Relaxed structures: RhSn2

In RhSn2, every Sn atom was replaced by Ga, Ge, Zr or Pb. Each began in the structure of RhSn2, and the atoms and the lattice relaxed within its symmetry.

RhSn2 (I4/mcm), relaxed in optB88-vdW (CP2K):
{"group": "I4/mcm", "cell": {"a": 6.588, "c": 5.862}, "sites": [["Rh", "4a", 0, 0, 0.25], ["Sn", "8h", 0.1618, 0.3382, 0.5]]}

RhGa2 (I4/mcm), relaxed in MS-B86bl (VASP):
{"group": "I4/mcm", "cell": {"a": 5.901, "c": 5.542}, "sites": [["Ga", "8h", 0.1855, 0.3145, 0.5], ["Rh", "4a", 0, 0, 0.25]]}

RhGe2 (I4/mcm), relaxed in LDA (GPAW):
{"group": "I4/mcm", "cell": {"a": 5.798, "c": 5.417}, "sites": [["Ge", "8h", 0.1534, 0.3466, 0.5], ["Rh", "4a", 0, 0, 0.25]]}

RhGe2 (I4/mcm), relaxed in r2SCAN (our DFT code):
{"group": "I4/mcm", "cell": {"a": 5.852, "c": 5.494}, "sites": [["Ge", "8h", 0.1531, 0.3469, 0.5], ["Rh", "4a", 0, 0, 0.25]]}

RhGe2 (I4/mcm), relaxed in MS-B86bl (VASP):
{"group": "I4/mcm", "cell": {"a": 5.851, "c": 5.433}, "sites": [["Ge", "8h", 0.1541, 0.3459, 0.5], ["Rh", "4a", 0, 0, 0.25]]}

RhGe2 (I4/mcm), relaxed in HISS (our DFT code):
{"group": "I4/mcm", "cell": {"a": 5.8, "c": 5.425}, "sites": [["Ge", "8h", 0.1529, 0.3471, 0.5], ["Rh", "4a", 0, 0, 0.25]]}

RhGe2 (I4/mcm), relaxed in HSE06 (our DFT code):
{"group": "I4/mcm", "cell": {"a": 5.839, "c": 5.44}, "sites": [["Ge", "8h", 0.1535, 0.3465, 0.5], ["Rh", "4a", 0, 0, 0.25]]}

RhGe2 (I4/mcm), relaxed in optB88-vdW (CP2K):
{"group": "I4/mcm", "cell": {"a": 5.99, "c": 5.603}, "sites": [["Ge", "8h", 0.1535, 0.3465, 0.5], ["Rh", "4a", 0, 0, 0.25]]}

RhZr2 (I4/mcm), relaxed in PBEsol (our DFT code):
{"group": "I4/mcm", "cell": {"a": 6.452, "c": 5.534}, "sites": [["Rh", "4a", 0, 0, 0.25], ["Zr", "8h", 0.1638, 0.3362, 0.5]]}

RhZr2 (I4/mcm), relaxed in MS-B86bl (VASP):
{"group": "I4/mcm", "cell": {"a": 6.495, "c": 5.649}, "sites": [["Rh", "4a", 0, 0, 0.25], ["Zr", "8h", 0.1675, 0.3325, 0.5]]}

RhZr2 (I4/mcm), relaxed in HISS (our DFT code):
{"group": "I4/mcm", "cell": {"a": 6.453, "c": 5.757}, "sites": [["Rh", "4a", 0, 0, 0.25], ["Zr", "8h", 0.1743, 0.3257, 0.5]]}

RhZr2 (I4/mcm), relaxed in HSE06 (our DFT code):
{"group": "I4/mcm", "cell": {"a": 6.451, "c": 5.738}, "sites": [["Rh", "4a", 0, 0, 0.25], ["Zr", "8h", 0.1727, 0.3273, 0.5]]}

RhPb2 (I4/mcm), relaxed in MS-B86bl (VASP):
{"group": "I4/mcm", "cell": {"a": 6.726, "c": 5.826}, "sites": [["Pb", "8h", 0.1651, 0.3349, 0.5], ["Rh", "4a", 0, 0, 0.25]]}

RhPb2 (I4/mcm), relaxed in HISS (our DFT code):
{"group": "I4/mcm", "cell": {"a": 6.664, "c": 5.812}, "sites": [["Pb", "8h", 0.166, 0.334, 0.5], ["Rh", "4a", 0, 0, 0.25]]}

RhPb2 (I4/mcm), held on the lattice of RhSn2, relaxed in PBEsol (our DFT code):
{"group": "I4/mcm", "cell": {"a": 6.402, "c": 5.673}, "sites": [["Pb", "8h", 0.1629, 0.3371, 0.5], ["Rh", "4a", 0, 0, 0.25]]}

RhPb2 (I4/mcm), held on the lattice of RhSn2, relaxed in r2SCAN (our DFT code):
{"group": "I4/mcm", "cell": {"a": 6.43, "c": 5.723}, "sites": [["Pb", "8h", 0.1633, 0.3367, 0.5], ["Rh", "4a", 0, 0, 0.25]]}

RhPb2 (I4/mcm), held on the lattice of RhSn2, relaxed in MS-B86bl (VASP):
{"group": "I4/mcm", "cell": {"a": 6.431, "c": 5.673}, "sites": [["Pb", "8h", 0.1626, 0.3374, 0.5], ["Rh", "4a", 0, 0, 0.25]]}

RhPb2 (I4/mcm), held on the lattice of RhSn2, relaxed in HISS (our DFT code):
{"group": "I4/mcm", "cell": {"a": 6.37, "c": 5.652}, "sites": [["Pb", "8h", 0.1632, 0.3368, 0.5], ["Rh", "4a", 0, 0, 0.25]]}

RhPb2 (I4/mcm), held on the lattice of RhSn2, relaxed in HSE06 (our DFT code):
{"group": "I4/mcm", "cell": {"a": 6.405, "c": 5.677}, "sites": [["Pb", "8h", 0.1633, 0.3367, 0.5], ["Rh", "4a", 0, 0, 0.25]]}
